Crystal record: PCl3 (P63)

PCl3 was derived from PI3 (P63) by replacing I by Cl.

Method
We optimised the atoms and lattice with plane-wave r2SCAN+D3(BJ) in VASP, keeping the symmetry. We then ran the hybrid HSE06@PBE (GPAW) on the result. For comparison we relaxed it with rev-vdW-DF2 (Quantum ESPRESSO) and the machine-learned potential SevenNet-l3i5+D3(BJ).

Computing times, on virtual CPUs of a shared AMD EPYC server
Method | k-points | One run
r2SCAN+D3(BJ) (VASP) | 5×5×4 | not given
r2SCAN+D3(BJ) (GPAW) | 5×5×4 | 1.9 min on 2 CPUs
rev-vdW-DF2 (Quantum ESPRESSO) | 5×5×4 | not given
GLLB-SC (GPAW) | 5×5×4 | 66 s on 2 CPUs
HSE06@PBE (GPAW) | 3×3×2 | 53 s on 2 CPUs
SevenNet-l3i5+D3(BJ) | n/a | under 1 s on 1 CPU
One run is the wall time to compute the 8-atom cell from scratch, at fixed geometry with those k-points, plus any analysis of its bands, orbitals and charges, which differs between methods.

The formation energy's elemental references include orthorhombic P.

Properties
Property | r2SCAN+D3(BJ) | HSE06@PBE | rev-vdW-DF2 | SevenNet-l3i5+D3(BJ)
Band gap (eV) | 4.38 | 5.16 | 3.79 | n/a
Formation energy (eV/atom) | −0.841 | n/a | −0.819 | −0.785
Volume per atom (Å³) | 28.93 | n/a | 28.71 | 30.13
Bulk modulus (GPa) | 7 | n/a | 7 | 6
Shear modulus (GPa) | 3 | n/a | 4 | 3
Highest TO phonon at Γ (cm⁻¹) | n/a | n/a | 474 | 494

In r2SCAN+D3(BJ) the gap is nearly direct; the valence edge is mainly Cl p; the conduction edge is mainly P p and Cl p. In GPAW, r2SCAN+D3(BJ) gives a volume per atom of 28.34 Å³. Local-orbital LDA in the program SIESTA disagrees on the volume per atom, giving 22.64 Å³.

Stability
At 0 K, rev-vdW-DF2 finds no imaginary vibration at the zone centre.

Structure
data_PCl3
_symmetry_space_group_name_H-M 'P63'
_symmetry_Int_Tables_number 173
_cell_length_a 6.521
_cell_length_b 6.521
_cell_length_c 6.284
_cell_angle_alpha 90
_cell_angle_beta 90
_cell_angle_gamma 120
loop_
_atom_site_label
_atom_site_fract_x
_atom_site_fract_y
_atom_site_fract_z
P1 0.3333 0.6667 0.1499
Cl1 0.3591 0.2645 0.4987

P has 3 Cl at 2.06 Å.